Crystal record: HgInCl (I4/mmm)

The starting structure is a calculated one from the Alexandria database (agm005583121).

r2SCAN+rVV10: meta-GGA DFT (our DFT code), gave the structure
rVV10: plane-wave DFT (our DFT code), relaxed for itself

Computing times, on virtual CPUs of a shared AMD EPYC server
Method | k-points | One run
r2SCAN+rVV10 (our DFT code) | 9×9×9 | 65 s on 1 CPU
r2SCAN+rVV10 (VASP) | 9×9×9 | not given
rVV10 (our DFT code) | 9×9×9 | 48 s on 1 CPU
rMGGAC (VASP) | 9×9×9 | not given
r2SCAN+rVV10 (our DFT code, second run) | 9×9×9 | 52 s on 2 CPUs
HSE06 (our DFT code) | 9×9×9 | 78 s on 16 CPUs
One run is the wall time to compute the 6-atom cell from scratch, at fixed geometry with those k-points, plus any analysis of its bands, orbitals and charges, which differs between methods.

The density of states is a broadened average over interpolated bands, and can be 20% or more from the value at the Fermi level itself.

The crystal is tetragonal (I4/mmm). Its primitive cell in extended XYZ format, in Å:
6
Lattice="-3.0778 -3.0778 0.0171 -3.0778 3.0778 0.0171 -0.0485 -3.0778 -8.745" pbc="T T T"
Cl -3.096 0 -3.255
Cl -3.108 -3.078 -5.456
In -3.111 0 -6.067
In -3.093 -3.078 -2.644
Hg -1.539 -1.539 0.009
Hg -1.539 1.539 0.009

Property | r2SCAN+rVV10 | rVV10
Formation energy (eV/atom) | −0.644 | −0.681
Bulk modulus (GPa) | n/a | 21
Density of states within 0.4 eV of E_F (states/eV per atom) | 0.07 | 0.08
Shear modulus (GPa) | n/a | 6

At 0 K, rVV10 finds no imaginary vibration at the zone centre, though local-orbital LDA in the program SIESTA finds almost no stiffness against one strain.